Relaxed structures: In2SbCl

In In2SbCl, every In atom was replaced by Al, Ga or Tl. Each began in the structure of In2SbCl, and the atoms and the lattice relaxed within its symmetry.

In2SbCl (P-6m2), unstable to distortion according to a learned potential, relaxed in rev-vdW-DF2 (VASP):
{"group": "P-6m2", "cell": {"a": 3.785, "c": 20.582}, "sites": [["Cl", "2g", 0, 0, 0.3165], ["In", "2g", 0, 0, 0.0681], ["In", "2h", "1/3", "2/3", 0.4028], ["Sb", "2h", "1/3", "2/3", 0.163]]}

In2SbCl (P-6m2), unstable to distortion according to a learned potential, relaxed in LDA (CP2K):
{"group": "P-6m2", "cell": {"a": 3.645, "c": 19.862}, "sites": [["Cl", "2g", 0, 0, 0.3161], ["In", "2g", 0, 0, 0.0693], ["In", "2h", "1/3", "2/3", 0.4073], ["Sb", "2h", "1/3", "2/3", 0.169]]}

Al2SbCl (P-6m2), unstable to distortion according to a learned potential, relaxed in LDA (CP2K):
{"group": "P-6m2", "cell": {"a": 3.366, "c": 18.683}, "sites": [["Al", "2g", 0, 0, 0.0672], ["Al", "2h", "1/3", "2/3", 0.4212], ["Cl", "2g", 0, 0, 0.3295], ["Sb", "2h", "1/3", "2/3", 0.1693]]}

Ga2SbCl (P-6m2), unstable to distortion according to a learned potential, relaxed in rev-vdW-DF2 (VASP):
{"group": "P-6m2", "cell": {"a": 3.657, "c": 19.624}, "sites": [["Cl", "2g", 0, 0, 0.3204], ["Ga", "2g", 0, 0, 0.0623], ["Ga", "2h", "1/3", "2/3", 0.4016], ["Sb", "2h", "1/3", "2/3", 0.1516]]}

Ga2SbCl (P-6m2), unstable to distortion according to a learned potential, relaxed in LDA (CP2K):
{"group": "P-6m2", "cell": {"a": 3.561, "c": 18.99}, "sites": [["Cl", "2g", 0, 0, 0.3212], ["Ga", "2g", 0, 0, 0.0632], ["Ga", "2h", "1/3", "2/3", 0.4045], ["Sb", "2h", "1/3", "2/3", 0.1548]]}

Tl2SbCl (P-6m2), unstable to distortion according to a learned potential, relaxed in LDA (CP2K):
{"group": "P-6m2", "cell": {"a": 3.451, "c": 21.29}, "sites": [["Cl", "2g", 0, 0, 0.3227], ["Sb", "2h", "1/3", "2/3", 0.1943], ["Tl", "2g", 0, 0, 0.0749], ["Tl", "2h", "1/3", "2/3", 0.4176]]}
